Trigonal HfTi3C2As2 from first principles

This crystal was modelled from HfTa3C2As2 (P3m1) by replacing Ta by Ti.

How was it computed?
Our DFT code relaxed the cell in r2SCAN, with our DFT code's soft PAW datasets, plane waves to 500 eV, Gaussian smearing of 0.1 eV. A copy was also relaxed with PBEsol (our DFT code).

Computing times, on virtual CPUs of a shared AMD EPYC server
Method | k-points | One run
r2SCAN (our DFT code) | 12×12×3 | 58 s on 1 CPU
PBEsol (our DFT code) | 12×12×3 | 28 s on 1 CPU
OFR2 (VASP) | 12×12×3 | not given
r2SCAN+rVV10 (VASP) | 12×12×3 | not given
HSE06 (our DFT code) | 10×10×3 | 80 s on 4 CPUs
HSEsol+SOC (our DFT code) | 10×10×3 | 2.9 min on 16 CPUs
One run is the wall time to compute the 8-atom cell from scratch, at fixed geometry with those k-points, plus any analysis of its bands, orbitals and charges, which differs between methods.

The formation energy's elemental references include diamond-cubic C. The resistivity is only the part that phonons cause in a perfect, ordered crystal, by the Boltzmann equation with harmonic phonons and no thermal expansion. In tests, half of 74 compounds measured 1.1 to 2 times r2SCAN's value, or 1.2 to 2.1 times PBEsol's, in part from their defects. A quarter measured more, carbides often several times as much, and a few about a third less than was computed. Spin-orbit coupling is left out, and can matter with Hf: in tests with Ta, W, Re, Ir and Pt, leaving it out put the resistivity 4 to 36% low. With a mean free path under about 3 nm a real metal's resistivity begins to saturate. That is left out, and may be why PBEsol puts titanium's and vanadium's about 25% high. Vanadium's is 60% high in r2SCAN, which makes its coupling too strong. The mean over directions is the inverse of the mean conductivity, and is near a polycrystal's value.

Where are the atoms?
{"space_group": "P3m1 (No. 156)", "abc_angstrom": [3.28, 3.28, 11.963], "angles": [90, 90, 120], "sites": [["C", "1c", 0.6667, 0.3333, 0.4072], ["C", "1c", 0.6667, 0.3333, 0.8959], ["As", "1a", 0, 0, 0.6511], ["As", "1b", 0.3333, 0.6667, 0.1646], ["Hf", "1a", 0, 0, 0.0006], ["Ti", "1a", 0, 0, 0.3132], ["Ti", "1b", 0.3333, 0.6667, 0.5015], ["Ti", "1b", 0.3333, 0.6667, 0.8011]]}

What does the calculation predict?
Property | r2SCAN | PBEsol
Formation energy (eV/atom) | −1.048 | −0.980
Volume per atom (Å³) | 13.93 | 13.55
Resistivity from phonons at 300 K (mean over directions), in μΩ cm | 50.7 | 36.4
Bulk modulus (GPa) | n/a | 180

It has no band gap in r2SCAN, and the states at the Fermi level are mainly Ti d. It has none in HSE06 or HSEsol+SOC either.

What is known of its stability?
At 0 K, r2SCAN finds no imaginary vibration in a supercell of 400 atoms.